Monoclinic InGa4AlP4Sb2 from first principles

InGa4AlP4Sb2 was modelled from In5AlP4Sb2 (Cm; itself made from InP by substitution) by replacing 80% of the In by Ga in an ordered pattern.

The geometry is from r2SCAN (VASP, 450 eV cutoff) under symmetry constraints. Single-point runs followed with G0W0@HSE06 (VASP). Values from PBEsol (VASP) follow a separate relaxation.

Computing times, on virtual CPUs of a shared Intel Xeon server
Method | k-points | One run
r2SCAN (VASP) | 6×4×6 | 3.4 min on 6 CPUs
PBEsol (VASP) | 6×4×6 | 4 min on 2 CPUs
HSE06 (VASP) | 4×2×4 | 8.9 min on 16 CPUs
G0W0@HSE06 (VASP) | 3×2×3 | 65 min on 16 CPUs
evGW0@r2SCAN (VASP) | 3×2×3 | 27 min on 16 CPUs
One run is the wall time to compute the 12-atom cell from scratch, at fixed geometry with those k-points, plus any analysis of its bands, orbitals and charges, which differs between methods.

The G0W0@HSE06 gap is rough, as its basis and k-mesh aren't fully converged. Spin-orbit coupling is left out of the properties listed below, though the crystal holds Sb. The formation energy's elemental references include orthorhombic P.

The crystal is monoclinic (Cm). Its primitive cell in fractional coordinates:
a, b, c = 4.076, 7.071, 10.762 Å; α, β, γ = 71.01°, 100.92°, 90°
Al 0.6729 0.6888 0.3457
P 0.3692 0.631 0.7384
P 0.7116 0.9633 0.4232
P 0.0437 0.2683 0.0874
P 0.8747 0.1287 0.7494
Ga 0.9923 0.0218 0.9846
Ga 0.3387 0.3261 0.6774
Ga 0.8336 0.837 0.6672
Ga 0.1642 0.145 0.3284
In 0.4983 0.4833 0.9967
Sb 0.2087 0.4507 0.4174
Sb 0.5422 0.8059 0.0844

At 0 K, the machine-learned potential PET-MAD-S 1.6 finds no imaginary vibration in a supercell of 24 atoms. Its r2SCAN energy of mixing from In5AlP4Sb2 and Ga5AlP4Sb2 in the Cm structure is +10 meV/atom.

Property | r2SCAN | G0W0@HSE06 | PBEsol
Band gap (eV) | 0.19 | 0.90 | 0.00
Formation energy (eV/atom) | −0.334 | n/a | −0.213
Volume per atom (Å³) | 23.95 | n/a | 23.72

The r2SCAN gap is so narrow that the bands may be crossed or inverted. The self-consistent evGW0@r2SCAN in the program VASP gives a band gap of 0.82 eV.